Relaxed structures: LaTlSeTe

Biaxial strain was applied to LaTlSeTe in the (0001) plane. Positive strain is tensile. Indices refer to the conventional cell of the ordered crystal (P-6m2). The atoms and the rest of the lattice relaxed, so that the only stress is the imposed one.

LaTlSeTe (P-6m2), relaxed in mBEEF (VASP):
{"group": "P-6m2", "cell": {"a": 4.542, "c": 16.024}, "sites": [["La", "2h", "1/3", "2/3", 0.2373], ["Se", "2g", 0, 0, 0.1411], ["Te", "2i", "2/3", "1/3", 0.3539], ["Tl", "1b", 0, 0, 0.5], ["Tl", "1e", "2/3", "1/3", 0]]}

LaTlSeTe (P-6m2), relaxed in PBE0 (VASP):
{"group": "P-6m2", "cell": {"a": 4.509, "c": 15.997}, "sites": [["La", "2h", "1/3", "2/3", 0.2361], ["Se", "2g", 0, 0, 0.1386], ["Te", "2i", "2/3", "1/3", 0.3541], ["Tl", "1b", 0, 0, 0.5], ["Tl", "1e", "2/3", "1/3", 0]]}

LaTlSeTe (P-6m2), relaxed in vdW-DF-C09 (SIESTA):
{"group": "P-6m2", "cell": {"a": 4.456, "c": 15.755}, "sites": [["La", "2h", "1/3", "2/3", 0.2355], ["Se", "2g", 0, 0, 0.1358], ["Te", "2i", "2/3", "1/3", 0.3562], ["Tl", "1b", 0, 0, 0.5], ["Tl", "1e", "2/3", "1/3", 0]]}

LaTlSeTe (P-6m2), -1.6% biaxial strain in the (0001) plane, relaxed in HSE06 (VASP):
{"group": "P-6m2", "cell": {"a": 4.437, "c": 16.206}, "sites": [["La", "2h", "1/3", "2/3", 0.2364], ["Se", "2g", 0, 0, 0.138], ["Te", "2i", "2/3", "1/3", 0.355], ["Tl", "1b", 0, 0, 0.5], ["Tl", "1e", "2/3", "1/3", 0]]}

LaTlSeTe (P-6m2), -1.6% biaxial strain in the (0001) plane, relaxed in PBEsol (GPAW):
{"group": "P-6m2", "cell": {"a": 4.367, "c": 15.838}, "sites": [["La", "2h", "1/3", "2/3", 0.236], ["Se", "2g", 0, 0, 0.1353], ["Te", "2i", "2/3", "1/3", 0.3579], ["Tl", "1b", 0, 0, 0.5], ["Tl", "1e", "2/3", "1/3", 0]]}

LaTlSeTe (P-6m2), -1.6% biaxial strain in the (0001) plane, relaxed in r2SCAN (VASP):
{"group": "P-6m2", "cell": {"a": 4.446, "c": 16.182}, "sites": [["La", "2h", "1/3", "2/3", 0.2358], ["Se", "2g", 0, 0, 0.137], ["Te", "2i", "2/3", "1/3", 0.355], ["Tl", "1b", 0, 0, 0.5], ["Tl", "1e", "2/3", "1/3", 0]]}

LaTlSeTe (P-6m2), -1.6% biaxial strain in the (0001) plane, relaxed in mBEEF (VASP):
{"group": "P-6m2", "cell": {"a": 4.469, "c": 16.217}, "sites": [["La", "2h", "1/3", "2/3", 0.2374], ["Se", "2g", 0, 0, 0.1401], ["Te", "2i", "2/3", "1/3", 0.3548], ["Tl", "1b", 0, 0, 0.5], ["Tl", "1e", "2/3", "1/3", 0]]}

LaTlSeTe (P-6m2), -1.6% biaxial strain in the (0001) plane, relaxed in PBE0 (VASP):
{"group": "P-6m2", "cell": {"a": 4.439, "c": 16.201}, "sites": [["La", "2h", "1/3", "2/3", 0.2363], ["Se", "2g", 0, 0, 0.1378], ["Te", "2i", "2/3", "1/3", 0.355], ["Tl", "1b", 0, 0, 0.5], ["Tl", "1e", "2/3", "1/3", 0]]}

LaTlSeTe (P-6m2), -1.6% biaxial strain in the (0001) plane, relaxed in vdW-DF-C09 (SIESTA):
{"group": "P-6m2", "cell": {"a": 4.385, "c": 15.986}, "sites": [["La", "2h", "1/3", "2/3", 0.2359], ["Se", "2g", 0, 0, 0.1353], ["Te", "2i", "2/3", "1/3", 0.357], ["Tl", "1b", 0, 0, 0.5], ["Tl", "1e", "2/3", "1/3", 0]]}
